Relaxed structures: Cu2Sb

The outermost plane of Cu on both faces of a (100) film of Cu2Sb was replaced by Mn, Ag or Au. The film has 12 atoms in its cell. They relaxed, at the in-plane lattice that an earlier step gave it.

A (100) film of Cu2Sb, about 8 Å thick, relaxed in PBE (Quantum ESPRESSO):
12
Lattice="4.035 0 0 0 6.1492 0 0 0 19.0504" pbc="T T F"
Sb 0 1.733 6.412
Cu 2.017 0.031 6.679
Cu 0 4.465 6.719
Sb 2.017 4.247 8.453
Cu 0 0.076 8.585
Cu 2.017 1.669 8.559
Cu 0 4.48 10.492
Cu 2.017 6.073 10.466
Sb 0 1.902 10.597
Cu 2.017 1.685 12.332
Cu 0 6.118 12.372
Sb 2.017 4.416 12.638

A (100) film of Cu2Sb, about 8 Å thick, with Mn for the outermost Cu, spin-polarized, relaxed in PBE (Quantum ESPRESSO):
12
Lattice="4.035 0 0 0 6.1492 0 0 0 19.2251" pbc="T T F"
Sb 0 1.441 6.292
Mn 2.017 5.951 6.574
Mn 0 4.092 6.849
Cu 2.017 1.647 8.407
Cu 0 6.127 8.637
Sb 2.017 4.261 8.693
Sb 0 1.888 10.532
Cu 2.017 0.022 10.588
Cu 0 4.502 10.818
Mn 2.017 2.057 12.377
Mn 0 0.199 12.651
Sb 2.017 4.708 12.933

A (100) film of Cu2Sb, about 8 Å thick, with Ag for the outermost Cu, relaxed in PBE (Quantum ESPRESSO):
12
Lattice="4.035 0 0 0 6.1492 0 0 0 19.2251" pbc="T T F"
Ag 2.017 0.038 5.596
Ag 0 4.485 6.465
Sb 0 1.642 6.602
Cu 2.017 1.601 8.494
Sb 2.017 4.276 8.568
Cu 0 6.141 8.739
Cu 2.017 0.008 10.487
Sb 0 1.873 10.657
Cu 0 4.548 10.731
Sb 2.017 4.507 12.623
Ag 2.017 1.664 12.76
Ag 0 6.111 13.629

A (100) film of Cu2Sb, about 8 Å thick, with Au for the outermost Cu, relaxed in PBE (Quantum ESPRESSO):
12
Lattice="4.035 0 0 0 6.1492 0 0 0 19.2251" pbc="T T F"
Sb 0 1.13 5.761
Au 2.017 5.645 6.658
Au 0 3.575 6.915
Cu 2.017 1.83 7.978
Cu 0 6.001 8.468
Sb 2.017 4.238 9.18
Sb 0 1.911 10.046
Cu 2.017 0.148 10.757
Cu 0 4.319 11.247
Au 2.017 2.575 12.31
Au 0 0.504 12.567
Sb 2.017 5.019 13.464
